Relaxed structures: BaPd4Ge4

Films of BaPd4Ge4 with (001) faces were cut to different thicknesses. Each has the bulk's composition, and bare surfaces. Indices refer to the conventional cell of the ordered crystal (I4/m). The in-plane lattice was held at the bulk's, and all atoms relaxed.

BaPd4Ge4 (I4/m), relaxed in PBEsol (VASP):
{"group": "I4/m", "cell": {"a": 8.582, "c": 4.775}, "sites": [["Ba", "2a", 0, 0, 0], ["Ge", "8h", 0.1599, 0.3015, 0.5], ["Pd", "8h", 0.1115, 0.382, 0]]}

The (001) surface of BaPd4Ge4 (I4/m), 4.8 Å film, relaxed in r2SCAN (VASP):
18
Lattice="8.6549 0 0 0 8.6549 0 0 0 15.3866" pbc="T T F"
Ge 5.789 1.461 6.365
Ge 1.461 2.866 6.365
Ge 7.194 5.789 6.365
Ge 2.866 7.194 6.365
Pd 3.278 1.049 6.636
Pd 7.606 3.278 6.636
Pd 1.049 5.376 6.636
Pd 5.376 7.606 6.636
Ba 0 0 7.693
Ba 4.327 4.327 7.693
Pd 5.376 1.049 8.751
Pd 1.049 3.278 8.751
Pd 7.606 5.376 8.751
Pd 3.278 7.606 8.751
Ge 2.866 1.461 9.021
Ge 7.194 2.866 9.021
Ge 1.461 5.789 9.021
Ge 5.789 7.194 9.021

The (001) surface of BaPd4Ge4 (I4/m), 4.8 Å film, relaxed in PBEsol (VASP):
18
Lattice="8.581 0 0 0 8.581 0 0 0 15.3866" pbc="T T F"
Ge 5.751 1.461 6.369
Ge 1.461 2.83 6.369
Ge 7.12 5.751 6.369
Ge 2.83 7.12 6.369
Pd 3.259 1.032 6.637
Pd 7.549 3.259 6.637
Pd 1.032 5.322 6.637
Pd 5.322 7.549 6.637
Ba 0 0 7.693
Ba 4.29 4.29 7.693
Pd 5.322 1.032 8.75
Pd 1.032 3.259 8.75
Pd 7.549 5.322 8.75
Pd 3.259 7.549 8.75
Ge 2.83 1.461 9.018
Ge 7.12 2.83 9.018
Ge 1.461 5.751 9.018
Ge 5.751 7.12 9.018

The (001) surface of BaPd4Ge4 (I4/m), 7.2 Å film, relaxed in r2SCAN (VASP):
27
Lattice="8.6549 0 0 0 8.6549 0 0 0 17.7733" pbc="T T F"
Ba 4.327 4.327 6.295
Ge 5.954 1.358 6.444
Ge 1.358 2.7 6.444
Ge 7.296 5.954 6.444
Ge 2.7 7.296 6.444
Pd 3.303 1.046 6.647
Pd 7.609 3.303 6.647
Pd 1.046 5.352 6.647
Pd 5.352 7.609 6.647
Ba 0 0 8.887
Pd 5.347 0.962 8.887
Ge 2.985 1.882 8.887
Ge 6.773 2.985 8.887
Pd 0.962 3.308 8.887
Pd 7.693 5.347 8.887
Ge 1.882 5.67 8.887
Ge 5.67 6.773 8.887
Pd 3.308 7.693 8.887
Pd 3.303 1.046 11.126
Pd 7.609 3.303 11.126
Pd 1.046 5.352 11.126
Pd 5.352 7.609 11.126
Ge 5.954 1.358 11.329
Ge 1.358 2.7 11.329
Ge 7.296 5.954 11.329
Ge 2.7 7.296 11.329
Ba 4.327 4.327 11.478

The (001) surface of BaPd4Ge4 (I4/m), 7.2 Å film, relaxed in PBEsol (VASP):
27
Lattice="8.581 0 0 0 8.581 0 0 0 17.7733" pbc="T T F"
Ge 5.907 1.358 6.447
Ge 1.358 2.674 6.447
Ba 4.29 4.29 6.424
Ge 7.223 5.907 6.447
Ge 2.674 7.223 6.447
Pd 3.291 1.035 6.643
Pd 7.546 3.291 6.643
Pd 1.035 5.29 6.643
Pd 5.29 7.546 6.643
Ba 0 0 8.887
Pd 5.314 0.931 8.887
Ge 2.964 1.862 8.887
Ge 6.719 2.964 8.887
Pd 0.931 3.267 8.887
Pd 7.65 5.314 8.887
Ge 1.862 5.617 8.887
Ge 5.617 6.719 8.887
Pd 3.267 7.65 8.887
Pd 3.291 1.035 11.13
Pd 7.546 3.291 11.13
Pd 1.035 5.29 11.13
Pd 5.29 7.546 11.13
Ge 5.907 1.358 11.326
Ge 1.358 2.674 11.326
Ba 4.29 4.29 11.349
Ge 7.223 5.907 11.326
Ge 2.674 7.223 11.326

The (001) surface of BaPd4Ge4 (I4/m), 9.5 Å film, relaxed in r2SCAN (VASP):
36
Lattice="8.6549 0 0 0 8.6549 0 0 0 20.1599" pbc="T T F"
Ge 5.802 1.48 6.387
Ge 1.48 2.853 6.387
Ge 7.174 5.802 6.387
Ge 2.853 7.174 6.387
Pd 3.303 1.024 6.551
Pd 7.631 3.303 6.551
Pd 1.024 5.352 6.551
Pd 5.352 7.631 6.551
Ba 0 0 7.51
Ba 4.327 4.327 7.547
Pd 5.343 1.019 8.931
Ge 2.784 1.532 8.862
Ge 7.123 2.784 8.862
Pd 1.019 3.311 8.931
Pd 7.636 5.343 8.931
Ge 1.532 5.871 8.862
Ge 5.871 7.123 8.862
Pd 3.311 7.636 8.931
Pd 3.308 1.016 11.229
Pd 7.639 3.308 11.229
Pd 1.016 5.346 11.229
Pd 5.346 7.639 11.229
Ge 5.859 1.543 11.298
Ge 1.543 2.796 11.298
Ge 7.112 5.859 11.298
Ge 2.796 7.112 11.298
Ba 0 0 12.613
Ba 4.327 4.327 12.65
Pd 5.351 1.024 13.609
Pd 1.024 3.304 13.609
Pd 7.63 5.351 13.609
Pd 3.304 7.63 13.609
Ge 2.847 1.474 13.773
Ge 7.181 2.847 13.773
Ge 1.474 5.808 13.773
Ge 5.808 7.181 13.773

The (001) surface of BaPd4Ge4 (I4/m), 9.5 Å film, relaxed in PBEsol (VASP):
36
Lattice="8.581 0 0 0 8.581 0 0 0 20.1599" pbc="T T F"
Ge 5.766 1.474 6.406
Ge 1.474 2.815 6.406
Ge 7.107 5.766 6.406
Ge 2.815 7.107 6.406
Pd 3.279 1.011 6.567
Pd 7.57 3.279 6.567
Pd 1.011 5.301 6.567
Pd 5.301 7.57 6.567
Ba 0 0 7.575
Ba 4.29 4.29 7.561
Pd 5.29 0.998 8.929
Ge 2.761 1.532 8.874
Ge 7.049 2.761 8.874
Pd 0.998 3.291 8.929
Pd 7.583 5.29 8.929
Ge 1.532 5.82 8.874
Ge 5.82 7.049 8.874
Pd 3.291 7.583 8.929
Pd 3.292 0.999 11.231
Pd 7.582 3.292 11.231
Pd 0.999 5.289 11.231
Pd 5.289 7.582 11.231
Ge 5.823 1.529 11.286
Ge 1.529 2.758 11.286
Ge 7.052 5.823 11.286
Ge 2.758 7.052 11.286
Ba 0 0 12.599
Ba 4.29 4.29 12.585
Pd 5.302 1.011 13.592
Pd 1.011 3.279 13.592
Pd 7.57 5.302 13.592
Pd 3.279 7.57 13.592
Ge 2.817 1.475 13.754
Ge 7.106 2.817 13.754
Ge 1.475 5.764 13.754
Ge 5.764 7.106 13.754
